Computed properties of Ti3S4SeTe (P3m1)

This crystal was derived from Hf3S4SeTe (P3m1; itself made from HfS2 by substitution) by replacing Hf by Ti.

VASP relaxed the cell in r2SCAN+D3(BJ), with PBE PAW potentials (S, Ti_sv, Se, Te), a 450 eV cutoff, Gaussian smearing of 0.1 eV. A copy was also relaxed with rev-vdW-DF2 (VASP).

Computing times, on virtual CPUs of a shared Intel Xeon server
Method | k-points | One run
r2SCAN+D3(BJ) (VASP) | 10×10×2 | not given
r2SCAN+D3(BJ) (GPAW) | 10×10×2 | 8.4 min on 8 CPUs
rev-vdW-DF2 (VASP) | 10×10×2 | not given
r2SCAN-L (VASP) | 10×10×2 | not given
HSE06+D3(BJ) (VASP) | 6×6×1 | not given
HSE12 (VASP) | 6×6×1 | not given
One run is the wall time to compute the 9-atom cell from scratch, at fixed geometry with those k-points, plus any analysis of its bands, orbitals and charges, which differs between methods.

The formation energy's elemental references include the S8 molecule. The density of states is a broadened average over interpolated bands, and can be 20% or more from the value at the Fermi level itself.

The crystal is trigonal (P3m1). Its primitive cell in POSCAR format:
Ti3S4SeTe
1.0
-1.7365 3.0077 0
-1.7365 -3.0077 0
0 0 17.8136
S Se Te Ti
4 1 1 3
Direct
0 0 0.2508
0.6667 0.3333 0.0895
0.6667 0.3333 0.4057
0 0 0.9344
0 0 0.5689
0.6667 0.3333 0.7584
0.3333 0.6667 0.0124
0.3333 0.6667 0.3278
0.3333 0.6667 0.6521

Method | Formation energy (eV/atom) | Volume per atom (Å³) | Density of states at E_F (states/eV per atom)
r2SCAN+D3(BJ) | −1.396 | 20.67 | 0.31
rev-vdW-DF2 | −1.284 | 20.38 | 0.35

It has no band gap in r2SCAN+D3(BJ), and the states at the Fermi level are mainly Ti d.